Computed properties of Os2As2TeSe (P-1)

This crystal was modelled from FeAsTe (P21/c) by replacing 50% of the Te by Se in an ordered pattern, then replacing Fe by Os.

Method
We optimised the atoms and lattice with plane-wave HSE06 in VASP, keeping the symmetry. For comparison we relaxed it with r2SCAN (VASP) and the machine-learned potential PET-OMat-S.

Computing times, on virtual CPUs of a shared Intel Xeon server
Method | k-points | One run
HSE06 (VASP) | 3×3×3 | 12 min on 16 CPUs
r2SCAN (VASP) | 5×5×5 | 7.3 min on 2 CPUs
r2SCAN+rVV10 (VASP) | 5×5×5 | 8.8 min on 2 CPUs
MS-B86bl (VASP) | 5×5×5 | 7.6 min on 2 CPUs
revM11 (VASP) | 3×3×3 | 14 min on 16 CPUs
PET-OMat-S | n/a | under 1 s on 1 CPU
One run is the wall time to compute the 12-atom cell from scratch, at fixed geometry with those k-points, plus any analysis of its bands, orbitals and charges, which differs between methods. Semilocal runs correct the energies, forces and stresses of HSE06 (VASP) for a coarse k-mesh, and a single run's time leaves them out.

Spin-orbit coupling is left out of the properties listed below, though the crystal holds Os and Te. The HSE06 k-mesh is coarse, which can put its gap about 0.05 eV off.

Structure
data_Os2As2TeSe
_symmetry_space_group_name_H-M 'P-1'
_symmetry_Int_Tables_number 2
_cell_length_a 6.202
_cell_length_b 6.231
_cell_length_c 6.3
_cell_angle_alpha 67.4
_cell_angle_beta 89.09
_cell_angle_gamma 89.01
loop_
_atom_site_label
_atom_site_fract_x
_atom_site_fract_y
_atom_site_fract_z
Os1 0.4926 0.2234 0.2904
Os2 0.0038 0.2172 0.7982
As1 0.3597 0.1499 0.6753
As2 0.1435 0.1507 0.1721
Te1 0.1247 0.6543 0.6305
Se1 0.3812 0.6575 0.1292

Properties
Band gap (eV): HSE06 gives 1.78, r2SCAN gives 1.15
Formation energy (eV/atom): HSE06 gives −0.403, r2SCAN gives −0.308, PET-OMat-S gives −0.207
Volume per atom (Å³): HSE06 gives 18.73, r2SCAN gives 19.13, PET-OMat-S gives 19.54
Bulk modulus (GPa): PET-OMat-S gives 131
Harmonic-mean hole mass (m_e): r2SCAN gives 0.63

In HSE06 the gap is indirect. revM11 typically makes a semiconductor's gap 4.3 eV too wide. The hybrid revM11 in the program VASP disagrees on the band gap, giving 6.38 eV.

Stability
At 0 K, PET-OMat-S finds no imaginary vibration at the zone centre.